Relaxed structures: PuNi2Si2

One point defect at a time was put into PuNi2Si2: Ni vacancy; Pu-on-Ni antisite; Pu vacancy. The perfect cell has 40 atoms. In each cell the atoms and the lattice relaxed.

PuNi2Si2 (I4/mmm), spin-polarized, relaxed in PBEsol:
{"group": "I4/mmm", "cell": {"a": 3.874, "c": 9.686}, "sites": [["Ni", "4d", 0, 0.5, 0.25], ["Pu", "2a", 0, 0, 0], ["Si", "4e", 0, 0, 0.3752]]}

A neutral Ni vacancy in PuNi2Si2 (I4/mmm), 40-atom cell, spin-polarized, relaxed in PBEsol:
{"group": "Imm2", "cell": {"a": 7.754, "b": 7.754, "c": 19.181}, "sites": [["Ni", "2a", 0, 0, 0.1253], ["Ni", "2a", 0, 0, 0.375], ["Ni", "2a", 0, 0, 0.6246], ["Ni", "2a", 0, 0, 0.875], ["Ni", "2b", 0, 0.5, 0.3741], ["Ni", "2b", 0, 0.5, 0.625], ["Ni", "2b", 0, 0.5, 0.8759], ["Ni", "8e", 0.2446, 0.2554, 0.625], ["Ni", "8e", 0.2482, 0.2482, 0.375], ["Pu", "4c", 0.2458, 0, 0.2486], ["Pu", "4c", 0.249, 0, 0.7494], ["Pu", "4d", 0, 0.2458, 0.5014], ["Pu", "4d", 0, 0.249, 0.0006], ["Si", "4c", 0.2322, 0.5, 0.0686], ["Si", "4c", 0.2486, 0.5, 0.4368], ["Si", "4c", 0.2493, 0.5, 0.9396], ["Si", "4c", 0.25, 0.5, 0.5614], ["Si", "4d", 0, 0.25, 0.6886], ["Si", "4d", 0, 0.2508, 0.3104], ["Si", "4d", 0, 0.2515, 0.8132], ["Si", "4d", 0, 0.2677, 0.1814]]}

A neutral Pu-on-Ni antisite in PuNi2Si2 (I4/mmm), 40-atom cell, spin-polarized, relaxed in PBEsol:
{"group": "Imm2", "cell": {"a": 7.741, "b": 7.856, "c": 19.469}, "sites": [["Ni", "2a", 0, 0, 0.1152], ["Ni", "2a", 0, 0, 0.3777], ["Ni", "2a", 0, 0, 0.6241], ["Ni", "2a", 0, 0, 0.8737], ["Ni", "2b", 0, 0.5, 0.3735], ["Ni", "2b", 0, 0.5, 0.6253], ["Ni", "2b", 0, 0.5, 0.8727], ["Ni", "8e", 0.2467, 0.2478, 0.8742], ["Ni", "8e", 0.2479, 0.2437, 0.1255], ["Pu", "2b", 0, 0.5, 0.1515], ["Pu", "4c", 0.229, 0.5, 0.2451], ["Pu", "4c", 0.2328, 0.5, 0.754], ["Pu", "4d", 0, 0.2524, 0.4982], ["Pu", "4d", 0, 0.2547, 0.9981], ["Si", "4c", 0.2383, 0, 0.5571], ["Si", "4c", 0.2445, 0.5, 0.56], ["Si", "4c", 0.2497, 0.5, 0.935], ["Si", "4c", 0.25, 0.5, 0.4364], ["Si", "4d", 0, 0.1924, 0.1971], ["Si", "4d", 0, 0.2413, 0.8107], ["Si", "4d", 0, 0.2432, 0.3164], ["Si", "4d", 0, 0.2461, 0.6858]]}

A neutral Pu vacancy in PuNi2Si2 (I4/mmm), 40-atom cell, spin-polarized, relaxed in PBEsol:
{"group": "I4/mmm", "cell": {"a": 7.68, "c": 19.549}, "sites": [["Ni", "16n", 0, 0.2502, 0.3759], ["Ni", "16n", 0, 0.2508, 0.1254], ["Pu", "2b", 0, 0, 0.5], ["Pu", "4c", 0, 0.5, 0], ["Pu", "8f", 0.25, 0.25, 0.25], ["Si", "4e", 0, 0, 0.1883], ["Si", "4e", 0, 0, 0.3126], ["Si", "8g", 0, 0.5, 0.1877], ["Si", "16m", 0.2464, 0.2464, 0.0621]]}
